Relaxed structures: ZrPt8

Films of ZrPt8 were cut with (100) or (110) faces. Each has the bulk's composition, and bare surfaces. Indices refer to the conventional cell of the ordered crystal (I4/mmm). On the cubic axes of the simpler crystal in which Zr and Pt aren't told apart, (100) is of the type {110} and (110) is of the type {100}. The in-plane lattice was held at the bulk's, and all atoms relaxed.

The (100) surface of ZrPt8 (I4/mmm), 8.4 Å film, relaxed in r2SCAN:
18
Lattice="8.4425 0 0 0 3.9703 0 0 0 20.0101" pbc="T T F"
Pt 2.788 0 6.495
Pt 5.655 0 6.495
Pt 0 0 6.7
Zr 4.221 1.985 7.691
Pt 1.395 1.985 7.98
Pt 7.047 1.985 7.98
Pt 2.828 0 9.216
Pt 5.614 0 9.216
Pt 0 0 9.469
Pt 4.221 1.985 10.541
Pt 1.393 1.985 10.794
Pt 7.049 1.985 10.794
Pt 2.826 0 12.03
Pt 5.616 0 12.03
Zr 0 0 12.319
Pt 4.221 1.985 13.31
Pt 1.434 1.985 13.515
Pt 7.009 1.985 13.515

The (100) surface of ZrPt8 (I4/mmm), 8.4 Å film, relaxed in PBEsol:
18
Lattice="8.3882 0 0 0 3.9478 0 0 0 20.0101" pbc="T T F"
Pt 2.762 0 6.531
Pt 5.626 0 6.531
Pt 0 0 6.71
Zr 4.194 1.974 7.724
Pt 1.389 1.974 7.979
Pt 6.999 1.974 7.979
Pt 2.811 0 9.239
Pt 5.577 0 9.239
Pt 0 0 9.449
Pt 4.194 1.974 10.561
Pt 1.383 1.974 10.771
Pt 7.005 1.974 10.771
Pt 2.805 0 12.031
Pt 5.583 0 12.031
Zr 0 0 12.286
Pt 4.194 1.974 13.301
Pt 1.432 1.974 13.479
Pt 6.956 1.974 13.479

The (110) surface of ZrPt8 (I4/mmm), 11.9 Å film, relaxed in r2SCAN:
18
Lattice="6.2912 0.0011 0 -1.2535 3.7673 0 0 0 22.8729" pbc="T T F"
Pt 0 0 6.485
Pt 3.747 1.247 6.564
Pt 1.291 2.522 6.564
Zr -0.627 1.884 8.386
Pt 1.868 0.622 8.482
Pt 3.169 3.147 8.482
Pt 0 0 10.42
Pt 3.796 1.263 10.444
Pt 1.241 2.505 10.444
Pt 1.868 0.622 12.429
Pt 3.17 3.147 12.429
Pt -0.627 1.884 12.453
Pt 3.796 1.263 14.391
Pt 1.242 2.505 14.391
Zr 0 0 14.487
Pt 1.918 0.638 16.309
Pt 3.12 3.13 16.309
Pt -0.627 1.884 16.388

The (110) surface of ZrPt8 (I4/mmm), 11.9 Å film, relaxed in PBEsol:
18
Lattice="6.2511 -0.0004 0 -1.2464 3.7459 0 0 0 22.8729" pbc="T T F"
Pt 0 0 6.522
Pt 3.726 1.24 6.594
Pt 1.279 2.506 6.594
Zr -0.623 1.873 8.412
Pt 1.859 0.619 8.497
Pt 3.146 3.127 8.497
Pt 0 0 10.43
Pt 3.769 1.254 10.449
Pt 1.235 2.491 10.449
Pt 1.859 0.618 12.424
Pt -0.623 1.873 12.443
Pt 3.146 3.127 12.424
Pt 3.769 1.254 14.375
Pt 1.236 2.492 14.375
Zr 0 0 14.461
Pt 1.902 0.633 16.279
Pt 3.102 3.113 16.279
Pt -0.623 1.873 16.35
